Relaxed structures from a DFT study of Ir on In's site in InP (F-43m)

They can include metastable forms and reference structures, such as a clean host or a free molecule. Learned potentials proposed many of the starting structures, and made any amorphous part.

A periodic cell (In26IrP27), relaxed in r2SCAN+rVV10:
54
Lattice="-8.8286 0 8.8286 0 8.8286 8.8286 -8.8286 8.8286 0" pbc="T T T"
In -2.9 0.029 2.903
In -2.921 5.827 2.923
In -8.82 5.972 2.911
In -8.797 11.703 2.93
In -5.83 8.811 3.005
P -4.411 4.39 4.417
P -10.287 10.286 4.438
P -7.331 7.343 4.452
In -2.996 8.824 5.827
In -5.93 0.03 5.925
In -5.902 5.827 5.91
In -11.775 5.891 5.885
In -8.815 8.818 5.907
In -11.761 11.783 5.898
P -4.44 7.35 7.334
P -7.376 4.337 7.376
P -10.29 7.338 7.369
P -13.223 10.285 7.369
P -7.36 10.314 7.364
P -10.294 13.269 7.359
Ir -8.832 0.154 8.826
In -8.829 5.852 8.828
In -14.754 5.974 8.841
In -2.896 5.98 8.816
In -11.753 8.819 8.842
In -5.903 8.821 8.816
In -2.931 11.708 8.79
In -8.826 11.8 8.832
In -14.736 11.699 8.859
P -10.09 16.391 10.114
P -10.28 4.337 10.282
P -13.21 7.345 10.327
P -7.367 7.339 10.289
P -16.228 10.029 10.268
P -10.296 10.314 10.297
P -4.43 10.287 10.289
P -13.234 13.265 10.278
P -7.357 13.268 10.304
In -5.884 5.891 11.77
In -8.84 8.821 11.751
In -11.766 11.8 11.76
In -5.892 11.783 11.761
P -10.323 7.349 13.212
P -13.244 10.349 13.241
P -7.368 10.29 13.222
P -10.292 13.268 13.229
P -13.244 16.206 13.243
P -16.2 13.265 13.254
In -8.866 11.714 14.716
In -14.723 11.799 14.723
In -8.838 5.979 14.753
P -10.26 10.065 16.213
P -13.256 13.267 16.201
P -16.378 16.392 16.39

A periodic cell (In26IrP27, atomic moments summing to 1.3 μB), relaxed in r2SCAN+rVV10:
54
Lattice="-8.8286 0 8.8286 0 8.8286 8.8286 -8.8286 8.8286 0" pbc="T T T"
Ir -8.823 8.822 0.004
In -2.881 0.015 2.885
In -5.877 2.932 2.949
In -2.953 5.898 2.948
P -4.415 4.406 4.414
P -7.355 7.357 4.407
P -10.283 10.298 4.408
In -5.948 0.015 5.943
In -8.84 2.94 5.918
In -2.954 2.934 5.876
In -11.779 5.9 5.881
In -5.878 5.899 5.878
In -0.013 5.898 5.91
In -8.823 8.826 5.885
P -7.356 4.426 7.358
P -10.302 7.36 7.357
P -4.403 7.359 7.355
P -13.253 10.297 7.374
P -7.35 10.295 7.354
P -10.302 13.214 7.353
In -11.732 2.936 8.817
In -5.92 2.939 8.838
In -8.829 5.898 8.829
In -2.911 5.902 8.814
In -11.776 8.826 8.835
In -5.882 8.826 8.823
In -8.829 11.757 8.829
In -5.918 14.729 8.839
P -10.125 16.274 10.132
P -16.325 10.172 10.171
P -10.298 4.425 10.302
P -13.254 7.358 10.303
P -7.354 7.36 10.302
P -10.307 10.295 10.306
P -4.401 10.297 10.284
P -13.24 13.249 10.303
P -7.354 13.215 10.304
In -8.817 2.943 11.743
In -14.75 8.857 11.74
In -8.819 14.727 11.745
In -5.878 5.901 11.776
In -8.835 8.826 11.772
In -11.778 11.773 11.778
P -10.302 7.357 13.249
P -13.24 10.295 13.245
P -16.176 13.249 13.246
P -10.305 13.249 13.244
P -13.242 16.224 13.244
P -7.373 10.298 13.251
In -11.733 8.858 14.748
In -14.705 11.772 14.711
P -13.241 13.248 16.186
P -10.154 10.165 16.322
P -16.36 16.272 16.352

A periodic cell (In26IrP27, charge +2), relaxed in r2SCAN+rVV10:
54
Lattice="-8.8286 0 8.8286 0 8.8286 8.8286 -8.8286 8.8286 0" pbc="T T T"
In -5.881 5.883 0.041
In -2.933 2.927 0.057
In -0.049 2.93 2.935
In -5.883 2.954 2.949
In -8.791 5.883 2.946
In -5.893 8.793 2.933
In -2.95 0.035 2.951
In -2.954 5.883 2.957
P -4.413 4.403 4.417
P -7.363 7.358 4.425
P -10.295 10.28 4.431
In -5.876 0.035 5.881
In -8.775 2.926 5.9
In -2.944 2.954 5.882
In -11.756 5.874 5.9
In -5.875 5.883 5.872
In -0.037 5.886 5.886
In -8.828 8.821 5.908
In -2.933 8.791 5.898
In -5.894 11.754 5.898
P -7.357 4.421 7.362
P -10.295 7.343 7.36
P -4.428 7.356 7.365
P -13.221 10.28 7.362
P -7.359 10.287 7.362
P -10.289 13.225 7.368
In -5.891 2.93 8.776
In -8.826 5.897 8.831
In -2.945 5.885 8.788
In -11.746 8.82 8.829
In -5.908 8.82 8.832
In -8.828 11.748 8.83
Ir -8.823 17.601 8.834
P -16.351 10.136 10.13
P -10.171 16.316 10.171
P -10.295 4.422 10.301
P -7.356 7.342 10.303
P -13.227 7.356 10.295
P -10.294 10.287 10.3
P -4.431 10.28 10.301
P -13.243 13.22 10.305
P -7.365 13.225 10.293
In -5.895 5.875 11.762
In -8.826 8.82 11.752
In -11.758 11.754 11.764
P -10.291 7.357 13.235
P -13.24 10.305 13.245
P -7.357 10.279 13.23
P -16.18 13.22 13.243
P -13.239 16.152 13.246
P -10.3 13.218 13.25
P -13.235 13.218 16.185
P -16.31 16.315 16.318
P -10.127 10.128 16.363

A periodic cell (In26IrP27, charge -2), relaxed in r2SCAN+rVV10:
54
Lattice="-8.8286 0 8.8286 0 8.8286 8.8286 -8.8286 8.8286 0" pbc="T T T"
P -4.408 4.404 4.404
P -7.344 7.346 4.382
P -10.26 10.314 4.374
In -5.871 5.907 5.883
In -8.807 8.83 5.851
In -11.785 11.733 5.866
In -8.805 14.732 5.928
P -10.299 7.38 7.348
P -4.361 7.354 7.344
P -7.329 10.296 7.335
P -10.306 13.198 7.333
P -7.353 4.424 7.351
P -13.287 10.31 7.38
Ir -8.813 0.059 8.83
In -8.821 5.906 8.821
In -11.801 8.832 8.832
In -5.84 8.831 8.805
In -8.821 11.76 8.817
In -11.685 14.744 8.843
In -5.961 14.743 8.788
In -14.776 11.779 8.904
P -10.036 16.271 10.067
P -16.316 10.177 10.185
P -10.288 4.424 10.292
P -13.282 7.354 10.291
P -7.341 7.382 10.293
P -10.31 10.298 10.304
P -4.356 10.307 10.262
P -7.34 13.202 10.304
P -13.228 13.28 10.3
In -11.631 17.636 11.646
In -14.767 8.906 11.72
In -17.57 11.788 11.719
In -8.844 14.733 11.708
In -11.776 5.909 11.752
In -8.833 8.833 11.787
In -5.862 11.736 11.768
In -11.789 11.789 11.785
In -14.679 14.758 11.785
P -13.232 10.285 13.235
P -16.153 13.281 13.242
P -10.31 13.276 13.231
P -13.235 16.29 13.239
P -10.298 7.346 13.253
P -7.382 10.319 13.268
In -11.698 8.91 14.748
In -14.676 11.788 14.686
In -11.791 14.75 14.686
In -6.016 8.812 14.825
In -8.909 11.781 14.761
P -13.237 13.275 16.175
P -10.147 10.162 16.302
P -16.439 16.27 16.4
In -11.691 11.771 17.565

A periodic cell (In26IrP27, charge -2, atomic moments summing to 1.3 μB), relaxed in r2SCAN+rVV10:
54
Lattice="-8.8286 0 8.8286 0 8.8286 8.8286 -8.8286 8.8286 0" pbc="T T T"
P -4.411 4.408 4.416
P -7.347 7.345 4.419
P -10.302 10.293 4.423
In -5.902 5.865 5.906
In -8.821 8.823 5.883
In -11.759 11.787 5.902
P -7.364 4.351 7.362
P -10.294 7.337 7.363
P -4.411 7.347 7.35
P -13.24 10.292 7.356
P -7.355 10.307 7.36
P -10.293 13.279 7.362
Ir -8.835 0.119 8.825
In -8.83 5.841 8.828
In -11.776 8.823 8.835
In -5.879 8.823 8.822
In -8.826 11.804 8.831
In -14.755 11.693 8.887
In -11.706 14.804 8.882
P -10.119 16.378 10.138
P -16.273 10.109 10.219
P -10.293 4.35 10.295
P -13.24 7.348 10.311
P -7.363 7.338 10.293
P -10.299 10.308 10.3
P -4.413 10.293 10.303
P -13.24 13.25 10.28
P -7.357 13.279 10.3
In -17.599 11.694 11.739
In -8.88 14.799 11.716
In -11.719 17.625 11.722
In -11.751 5.866 11.753
In -8.835 8.824 11.774
In -14.723 8.866 11.765
In -11.784 11.793 11.781
In -5.896 11.786 11.758
In -14.71 14.698 11.776
P -10.307 7.348 13.243
P -13.242 10.304 13.243
P -7.353 10.293 13.239
P -16.202 13.25 13.248
P -10.286 13.252 13.236
P -13.244 16.188 13.243
In -11.761 8.869 14.722
In -8.892 11.701 14.739
In -14.702 11.792 14.703
In -11.779 14.697 14.708
In -17.604 14.804 14.776
In -14.767 17.625 14.764
P -13.249 13.251 16.203
P -10.216 10.13 16.262
P -16.353 16.38 16.363
In -11.739 11.699 17.592
In -14.773 14.802 17.606

A periodic cell (In26IrP27, charge -4), relaxed in r2SCAN+rVV10:
54
Lattice="-8.8286 0 8.8286 0 8.8286 8.8286 -8.8286 8.8286 0" pbc="T T T"
P -4.421 4.438 4.407
P -7.363 7.373 4.372
P -10.327 10.302 4.398
In -2.935 2.975 5.897
In -5.918 5.915 5.891
In -8.838 8.829 5.854
P -7.355 4.362 7.343
P -13.259 10.303 7.336
P -7.361 10.309 7.347
P -10.301 7.338 7.355
P -4.392 7.358 7.353
P -10.3 13.298 7.36
In -8.835 5.824 8.821
In -11.799 8.83 8.819
In -5.87 8.829 8.821
In -8.834 11.812 8.823
Ir -8.863 17.51 8.804
In -14.813 11.651 8.934
In -11.729 14.778 8.919
P -16.436 10.039 10.054
P -10.213 16.34 10.192
P -10.314 4.362 10.3
P -7.367 7.34 10.29
P -13.282 7.372 10.291
P -10.307 10.309 10.3
P -4.41 10.303 10.307
P -13.271 13.216 10.27
P -7.369 13.303 10.286
In -11.763 5.915 11.74
In -14.81 8.979 11.671
In -17.558 11.65 11.675
In -5.91 11.803 11.745
In -8.928 14.795 11.705
In -11.764 17.586 11.746
In -8.834 8.829 11.79
In -11.803 11.799 11.802
In -14.729 14.659 11.762
P -13.245 10.274 13.241
P -7.346 10.304 13.247
P -16.223 13.217 13.217
P -13.256 16.121 13.236
P -10.305 7.36 13.267
P -10.274 13.229 13.253
In -14.689 11.799 14.679
In -11.776 14.663 14.709
In -14.744 17.588 14.73
In -11.698 8.944 14.791
In -8.943 11.666 14.789
In -17.569 14.782 14.763
P -13.235 13.229 16.21
P -16.302 16.346 16.281
P -10.1 10.067 16.385
In -11.697 11.667 17.539
In -14.78 14.796 17.555

A periodic cell (In26IrP27, charge -3, atomic moments summing to 0.6 μB), relaxed in r2SCAN+rVV10:
54
Lattice="-8.8286 0 8.8286 0 8.8286 8.8286 -8.8286 8.8286 0" pbc="T T T"
P -4.424 4.411 4.405
P -7.369 7.341 4.375
P -10.303 10.294 4.383
In -2.957 2.925 5.877
In -5.903 5.902 5.887
In -8.831 8.82 5.852
P -7.364 4.386 7.348
P -10.311 7.35 7.348
P -7.355 10.292 7.342
P -10.315 13.234 7.343
P -4.387 7.343 7.352
P -13.282 10.292 7.356
In -8.839 5.859 8.82
In -11.809 8.821 8.828
In -5.865 8.822 8.814
In -8.837 11.779 8.821
In -14.791 11.715 8.909
In -11.712 14.75 8.885
P -16.354 10.133 10.143
P -10.118 16.299 10.11
P -10.31 4.386 10.296
P -13.29 7.345 10.289
P -7.363 7.351 10.294
P -10.318 10.292 10.301
P -4.389 10.293 10.286
P -13.256 13.24 10.287
P -7.359 13.236 10.298
In -14.793 8.913 11.701
In -17.58 11.718 11.703
In -8.904 14.749 11.699
In -11.692 17.589 11.681
In -11.776 5.903 11.75
In -8.844 8.822 11.79
In -11.807 11.78 11.791
In -5.892 11.752 11.76
In -14.709 14.702 11.776
P -13.252 10.266 13.235
P -16.195 13.241 13.231
P -10.304 13.239 13.24
P -13.251 16.207 13.237
P -10.307 7.342 13.265
P -7.372 10.297 13.262
In -14.694 11.779 14.68
In -11.794 14.697 14.693
In -11.714 8.912 14.768
In -8.927 11.719 14.77
In -17.603 14.748 14.768
In -14.812 17.59 14.789
P -13.248 13.239 16.186
P -10.152 10.132 16.327
P -16.387 16.301 16.36
Ir -8.84 8.838 17.649
In -11.71 11.717 17.559
In -14.795 14.753 17.58

A periodic cell (In26IrP27, charge -1, atomic moments summing to 0.6 μB), relaxed in r2SCAN+rVV10:
54
Lattice="-8.8286 0 8.8286 0 8.8286 8.8286 -8.8286 8.8286 0" pbc="T T T"
In -8.83 5.935 2.896
In -2.93 5.854 2.927
In -11.679 8.826 2.861
P -4.409 4.386 4.414
P -7.335 7.336 4.422
P -10.272 10.289 4.409
In -5.888 5.854 5.9
In -8.809 8.815 5.885
In -11.769 11.751 5.884
P -4.404 7.343 7.34
P -10.299 13.229 7.347
P -7.364 4.364 7.364
P -10.291 7.346 7.361
P -13.249 10.286 7.375
P -7.343 10.299 7.353
Ir -8.831 0.115 8.819
In -8.825 5.86 8.826
In -11.773 8.814 8.839
In -5.874 8.817 8.814
In -8.823 11.776 8.826
In -11.701 14.775 8.832
In -14.75 11.723 8.88
P -10.058 16.327 10.092
P -16.266 10.102 10.229
P -10.283 4.364 10.289
P -13.24 7.339 10.314
P -7.356 7.348 10.29
P -10.301 10.299 10.299
P -4.394 10.288 10.277
P -7.345 13.228 10.307
P -13.228 13.262 10.283
In -17.595 11.731 11.742
In -14.71 8.849 11.778
In -8.837 8.817 11.767
In -11.776 11.787 11.771
In -5.878 11.751 11.766
In -14.694 14.726 11.773
P -10.308 7.338 13.233
P -13.238 10.31 13.239
P -7.373 10.29 13.244
P -16.178 13.266 13.248
P -10.299 13.266 13.227
P -13.238 16.234 13.24
In -11.765 8.853 14.7
In -8.885 11.738 14.73
In -14.7 11.787 14.705
In -11.779 14.724 14.702
In -5.969 8.825 14.79
In -17.644 14.767 14.76
P -10.217 10.127 16.244
P -13.249 13.265 16.189
P -16.403 16.327 16.402
In -11.734 11.732 17.593
In -14.769 14.768 17.645

A periodic cell (In26IrP27, charge -1, atomic moments summing to 1.9 μB), relaxed in r2SCAN+rVV10:
54
Lattice="-8.8286 0 8.8286 0 8.8286 8.8286 -8.8286 8.8286 0" pbc="T T T"
In -5.888 2.958 2.934
P -4.41 4.418 4.41
P -7.355 7.359 4.402
P -10.299 10.298 4.41
In -2.934 2.959 5.884
In -5.884 5.898 5.88
In -8.824 8.829 5.878
P -13.235 10.298 7.349
P -7.348 4.405 7.351
P -10.294 7.348 7.354
P -4.403 7.357 7.357
P -7.35 10.3 7.353
P -10.291 13.255 7.359
In -8.824 5.873 8.824
In -11.77 8.828 8.824
In -5.878 8.829 8.826
In -14.752 11.725 8.843
In -8.824 11.78 8.825
Ir -8.821 17.617 8.828
In -11.735 14.754 8.853
P -16.323 10.155 10.151
P -10.181 16.307 10.182
P -10.297 4.405 10.301
P -7.352 7.348 10.297
P -13.244 7.357 10.294
P -10.296 10.299 10.3
P -4.41 10.298 10.301
P -13.243 13.229 10.288
P -7.357 13.256 10.293
In -14.752 8.864 11.722
In -17.631 11.725 11.723
In -8.855 14.754 11.734
In -11.74 17.643 11.739
In -11.765 5.897 11.767
In -8.824 8.828 11.773
In -11.775 11.775 11.779
In -14.709 14.7 11.769
P -10.291 7.357 13.249
P -13.237 10.285 13.242
P -7.348 10.297 13.241
P -16.19 13.23 13.233
P -10.283 13.228 13.247
P -13.237 16.176 13.241
In -14.698 11.777 14.702
In -11.767 14.698 14.709
In -17.624 14.752 14.745
In -14.738 17.643 14.739
In -11.722 8.863 14.758
In -8.846 11.723 14.756
P -13.229 13.229 16.195
P -10.147 10.15 16.331
P -16.294 16.306 16.297
In -11.72 11.723 17.633
In -14.742 14.753 17.624

A periodic cell (In26IrP27, charge +1, atomic moments summing to 0.6 μB), relaxed in r2SCAN+rVV10:
54
Lattice="-8.8286 0 8.8286 0 8.8286 8.8286 -8.8286 8.8286 0" pbc="T T T"
In -2.927 0.048 2.929
In -5.891 2.959 2.937
In -8.806 5.933 2.933
In -2.939 5.857 2.941
In -8.838 11.737 2.935
In -5.865 8.811 2.966
P -4.412 4.396 4.416
P -7.345 7.356 4.44
P -10.288 10.288 4.439
In -5.902 0.047 5.898
In -2.936 2.96 5.892
In -11.768 5.893 5.891
In -5.887 5.857 5.89
In -8.819 8.822 5.911
In -2.961 8.819 5.866
In -5.894 11.785 5.894
P -4.435 7.361 7.348
P -7.367 4.381 7.364
P -10.291 7.344 7.367
P -13.22 10.287 7.367
P -7.359 10.31 7.362
P -10.291 13.256 7.363
Ir -8.828 0.033 8.83
In -8.829 5.872 8.828
In -2.924 5.939 8.8
In -11.748 8.822 8.838
In -5.909 8.825 8.822
In -14.726 11.736 8.815
In -2.936 11.74 8.833
In -8.827 11.783 8.83
In -14.729 5.934 8.856
P -16.288 10.093 10.2
P -10.14 16.35 10.155
P -10.29 4.381 10.292
P -7.365 7.344 10.291
P -13.218 7.357 10.313
P -10.296 10.31 10.296
P -4.433 10.29 10.291
P -13.24 13.25 10.292
P -7.362 13.256 10.298
In -8.836 8.824 11.747
In -5.891 5.894 11.764
In -11.765 11.784 11.762
P -10.309 7.36 13.222
P -13.243 10.33 13.243
P -7.368 10.29 13.222
P -16.189 13.251 13.246
P -10.3 13.252 13.238
P -13.242 16.189 13.242
In -8.852 5.939 14.729
In -8.828 11.741 14.716
P -13.247 13.252 16.191
P -10.195 10.109 16.286
P -16.333 16.351 16.345

A periodic cell (In63IrP64, charge -2), relaxed in r2SCAN+rVV10:
128
Lattice="-11.7714 0 11.7714 0 11.7714 11.7714 -11.7714 11.7714 0" pbc="T T T"
In -5.913 8.838 2.928
P -4.41 4.4 4.409
P -7.359 7.341 4.414
P -10.296 10.282 4.391
P -13.21 13.25 4.378
In -5.888 5.871 5.884
In -8.833 8.834 5.876
In -2.942 8.834 5.893
In -11.759 11.764 5.851
In -14.703 14.683 5.859
P -13.242 10.307 7.347
P -10.293 13.234 7.345
P -13.243 16.164 7.341
P -7.364 4.4 7.361
P -4.416 7.341 7.354
P -10.299 7.351 7.356
P -7.344 10.29 7.353
P -16.196 13.237 7.357
In -8.838 5.875 8.841
In -11.774 8.831 8.82
In -5.862 8.838 8.84
In -14.722 11.765 8.827
In -8.814 11.771 8.819
In -17.698 14.68 8.848
In -11.765 14.706 8.819
In -14.725 17.624 8.822
In -11.755 20.616 8.887
P -10.312 4.407 10.305
P -13.248 7.367 10.3
P -7.351 7.354 10.299
P -16.205 10.309 10.306
P -10.295 10.3 10.296
P -4.367 10.29 10.296
P -19.188 13.242 10.333
P -13.246 13.238 10.298
P -7.338 13.234 10.296
P -16.209 16.162 10.301
P -10.294 16.174 10.294
P -13.256 19.085 10.282
In -8.926 20.634 11.745
Ir -11.764 0.073 11.777
In -11.772 5.886 11.772
In -14.729 8.833 11.77
In -8.816 8.833 11.772
In -17.706 11.765 11.785
In -11.772 11.768 11.771
In -5.838 11.764 11.757
In -20.685 14.69 11.847
In -14.728 14.705 11.777
In -8.817 14.705 11.764
In -17.652 17.662 11.784
In -11.773 17.651 11.77
In -14.619 20.634 11.793
P -12.976 22.159 13.017
P -22.205 13.119 13.15
P -13.233 4.407 13.239
P -16.195 7.354 13.243
P -10.296 7.368 13.245
P -19.178 10.291 13.245
P -13.249 10.301 13.246
P -7.339 10.309 13.237
P -16.205 13.234 13.246
P -10.298 13.239 13.243
P -4.357 13.241 13.211
P -19.137 16.192 13.248
P -13.251 16.175 13.247
P -7.337 16.162 13.241
P -16.163 19.149 13.233
P -10.291 19.087 13.257
In -14.559 23.515 14.577
In -14.708 5.875 14.7
In -11.771 8.832 14.722
In -20.663 11.828 14.673
In -14.73 11.771 14.724
In -8.823 11.765 14.715
In -23.467 14.708 14.666
In -17.673 14.719 14.726
In -11.78 14.707 14.722
In -5.848 14.68 14.693
In -8.823 17.625 14.716
In -20.586 17.676 14.727
In -14.721 17.665 14.718
In -17.628 20.613 14.711
In -11.792 20.617 14.653
P -16.126 22.116 16.13
P -13.246 7.352 16.185
P -16.202 10.29 16.188
P -10.303 10.307 16.196
P -19.135 13.237 16.183
P -13.251 13.235 16.197
P -7.35 13.237 16.186
P -22.056 16.204 16.194
P -16.191 16.19 16.186
P -10.303 16.165 16.2
P -13.243 19.138 16.175
P -19.115 19.162 16.192
In -20.586 14.72 17.649
In -14.716 20.61 17.636
In -17.657 11.792 17.657
In -11.786 11.765 17.692
In -14.727 14.72 17.667
In -8.844 14.684 17.682
In -23.536 17.663 17.664
In -17.657 17.669 17.658
In -11.783 17.662 17.651
In -20.6 20.612 17.678
In -17.659 23.525 17.656
P -13.249 10.281 19.15
P -16.178 13.235 19.133
P -19.122 16.19 19.13
P -13.256 16.201 19.125
P -22.072 19.138 19.138
P -16.198 19.16 19.125
P -10.335 13.25 19.167
P -19.189 22.116 19.185
In -14.65 11.83 20.643
In -17.639 14.718 20.59
In -20.594 17.664 20.596
In -14.729 17.672 20.59
In -17.688 20.612 20.603
In -11.852 14.702 20.656
In -20.757 23.515 20.737
P -16.175 16.188 22.069
P -19.152 19.148 22.081
P -13.104 13.107 22.177
P -22.341 22.156 22.294
In -14.628 14.685 23.467
In -17.665 17.66 23.527

A periodic cell (In63IrP64, charge -1, atomic moments summing to 0.6 μB), relaxed in r2SCAN+rVV10:
128
Lattice="-11.7714 0 11.7714 0 11.7714 11.7714 -11.7714 11.7714 0" pbc="T T T"
In -14.605 11.774 2.845
In -5.891 8.826 2.937
In -11.775 8.896 2.887
P -4.41 4.403 4.412
P -7.354 7.348 4.418
P -10.28 10.295 4.413
P -13.213 13.242 4.399
In -5.886 0.002 5.885
In -5.885 5.875 5.886
In -14.706 8.846 5.874
In -8.829 8.824 5.888
In -2.939 8.826 5.887
In -11.753 11.767 5.873
In -14.7 14.701 5.87
P -7.36 4.402 7.361
P -10.294 7.343 7.366
P -4.415 7.348 7.355
P -13.233 10.307 7.36
P -7.349 10.289 7.358
P -16.185 13.246 7.361
P -10.293 13.247 7.355
P -13.243 16.184 7.352
In -8.844 5.856 8.846
In -17.674 8.847 8.838
In -11.77 8.823 8.828
In -5.875 8.828 8.837
In -14.713 11.773 8.833
In -8.818 11.775 8.822
In -17.678 14.699 8.845
In -11.765 14.721 8.826
In -14.711 17.66 8.833
P -10.314 4.374 10.31
P -7.362 7.346 10.294
P -13.241 7.35 10.302
P -16.187 10.308 10.312
P -10.295 10.302 10.296
P -4.394 10.304 10.284
P -19.156 13.238 10.326
P -13.241 13.25 10.302
P -7.349 13.248 10.295
P -16.193 16.182 10.298
P -10.301 16.195 10.303
P -13.244 19.135 10.293
Ir -11.784 0.138 11.759
In -11.772 5.865 11.77
In -5.879 5.898 11.779
In -14.717 8.824 11.772
In -8.826 8.826 11.769
In -17.678 11.768 11.789
In -11.771 11.773 11.771
In -5.864 11.771 11.754
In -20.664 14.659 11.828
In -14.718 14.721 11.777
In -8.823 14.722 11.765
In -11.77 17.682 11.773
In -14.633 20.681 11.778
P -12.998 22.228 13.034
P -13.228 4.375 13.232
P -16.179 7.345 13.248
P -10.302 7.351 13.239
P -13.247 10.301 13.246
P -7.354 10.31 13.23
P -22.153 13.051 13.181
P -16.192 13.246 13.247
P -4.385 13.24 13.216
P -10.301 13.251 13.24
P -19.142 16.179 13.239
P -13.24 16.194 13.24
P -7.347 16.182 13.245
P -16.152 19.171 13.223
P -19.143 10.299 13.262
P -10.294 19.133 13.252
In -14.698 5.856 14.696
In -11.773 8.824 14.714
In -5.869 8.848 14.703
In -20.598 11.808 14.727
In -14.724 11.775 14.721
In -8.829 11.775 14.709
In -23.485 14.668 14.668
In -17.66 14.727 14.722
In -11.776 14.722 14.717
In -5.863 14.7 14.697
In -20.59 17.668 14.721
In -14.708 17.684 14.707
In -8.83 17.658 14.711
P -16.139 22.107 16.141
P -13.248 7.345 16.178
P -16.19 10.289 16.188
P -10.309 10.308 16.182
P -13.249 13.248 16.188
P -7.356 13.248 16.182
P -19.111 13.257 16.203
P -22.068 16.186 16.178
P -16.18 16.21 16.175
P -10.298 16.183 16.193
P -19.119 19.156 16.189
P -13.23 19.165 16.16
In -11.78 17.672 17.648
In -11.763 5.899 17.663
In -8.837 8.846 17.667
In -17.658 11.774 17.656
In -11.788 11.769 17.669
In -20.59 14.728 17.657
In -14.725 14.73 17.654
In -8.842 14.701 17.672
In -17.657 17.671 17.656
P -13.258 10.299 19.135
P -10.328 13.242 19.146
P -16.205 13.259 19.107
P -19.134 16.209 19.135
P -13.248 16.192 19.129
P -16.195 19.158 19.123
P -22.084 19.166 19.154
P -19.174 22.106 19.172
In -14.719 11.814 20.583
In -17.654 14.73 20.59
In -11.831 14.679 20.634
In -20.605 17.683 20.606
In -14.725 17.67 20.589
In -11.762 8.903 20.662
In -8.937 11.772 20.698
P -13.177 13.085 22.12
P -16.177 16.188 22.071
P -19.159 19.169 22.088
P -22.3 22.226 22.297
In -14.663 14.673 23.483
In -17.665 17.671 23.533
In -20.672 20.674 23.537

A periodic cell (In63IrP64, charge +1, atomic moments summing to 0.6 μB), relaxed in r2SCAN+rVV10:
128
Lattice="-11.7714 0 11.7714 0 11.7714 11.7714 -11.7714 11.7714 0" pbc="T T T"
In -5.889 5.887 0.004
In -8.86 8.883 0.024
In -2.91 0.029 2.912
In -8.829 5.89 2.943
In -2.937 5.862 2.938
In -5.874 8.811 2.95
In -11.749 8.882 2.916
In -11.776 14.661 2.917
In -8.812 11.756 2.961
P -4.411 4.401 4.413
P -7.353 7.348 4.418
P -10.287 10.299 4.433
P -13.232 13.228 4.427
In -5.886 0.011 5.885
In -11.768 5.887 5.882
In -5.884 5.875 5.886
In -0.004 5.886 5.888
In -14.71 8.831 5.886
In -8.821 8.811 5.899
In -2.947 8.813 5.876
In -11.761 11.763 5.907
In -5.886 11.76 5.885
In -14.713 14.716 5.891
In -8.826 14.716 5.893
P -7.358 4.401 7.36
P -10.301 7.343 7.368
P -4.415 7.349 7.356
P -13.24 10.291 7.364
P -7.359 10.294 7.363
P -16.179 13.234 7.364
P -10.294 13.246 7.364
P -13.24 16.183 7.364
In -8.834 5.863 8.834
In -2.94 5.892 8.83
In -17.658 8.832 8.834
In -11.77 8.821 8.836
In -5.893 8.813 8.824
In -14.706 11.767 8.837
In -8.832 11.767 8.832
In -2.959 11.763 8.81
In -17.652 14.715 8.829
In -11.769 14.715 8.836
In -5.893 14.717 8.826
In -8.862 0.029 8.858
P -10.314 4.38 10.31
P -13.243 7.345 10.3
P -7.367 7.345 10.301
P -16.179 10.291 10.303
P -10.302 10.295 10.302
P -4.426 10.305 10.29
P -19.118 13.227 10.311
P -13.239 13.242 10.303
P -7.364 13.247 10.295
P -16.179 16.183 10.302
P -10.299 16.193 10.3
P -13.235 19.141 10.305
In -2.906 8.889 11.748
Ir -11.775 0.05 11.768
In -11.772 5.878 11.77
In -5.883 5.886 11.766
In -14.707 8.822 11.773
In -8.836 8.822 11.77
In -17.638 11.763 11.782
In -11.771 11.769 11.771
In -5.906 11.766 11.762
In -20.629 14.66 11.765
In -14.707 14.714 11.774
In -8.835 14.715 11.77
In -2.92 14.666 11.771
In -11.77 17.661 11.773
P -22.172 13.034 13.145
P -13.069 22.243 13.085
P -13.231 4.379 13.23
P -16.174 7.343 13.242
P -10.301 7.344 13.241
P -13.241 10.295 13.241
P -7.364 10.292 13.239
P -16.18 13.246 13.248
P -10.303 13.242 13.24
P -4.423 13.229 13.231
P -19.148 16.158 13.237
P -13.243 16.193 13.244
P -7.362 16.183 13.241
P -10.303 19.139 13.241
P -16.159 19.162 13.229
P -19.112 10.3 13.256
In -8.83 5.879 14.712
In -11.773 8.822 14.706
In -5.886 8.832 14.707
In -14.711 11.767 14.71
In -8.836 11.767 14.705
In -17.651 14.716 14.716
In -11.773 14.715 14.707
In -5.889 14.715 14.713
In -14.708 17.673 14.708
P -13.241 7.344 16.175
P -16.18 10.294 16.183
P -10.302 10.292 16.178
P -13.248 13.247 16.178
P -7.363 13.235 16.179
P -19.125 13.251 16.189
P -22.075 16.159 16.167
P -16.183 16.201 16.18
P -10.302 16.183 16.181
P -19.13 19.13 16.182
P -13.232 19.159 16.162
P -16.162 22.077 16.162
In -11.78 11.765 17.635
In -14.717 14.717 17.648
In -8.834 8.832 17.655
In -8.829 14.716 17.651
In -17.658 17.664 17.656
P -13.253 10.304 19.114
P -10.311 13.23 19.117
P -16.192 13.252 19.122
P -19.133 16.201 19.132
P -13.242 16.164 19.142
P -16.186 19.131 19.129
P -22.083 19.161 19.154
P -19.152 22.077 19.151
In -11.793 8.888 20.632
In -11.772 14.668 20.618
In -20.606 17.673 20.606
In -14.715 17.653 20.599
P -16.17 16.162 22.074
P -19.154 19.16 22.084
P -13.145 13.053 22.164
P -22.232 22.244 22.242
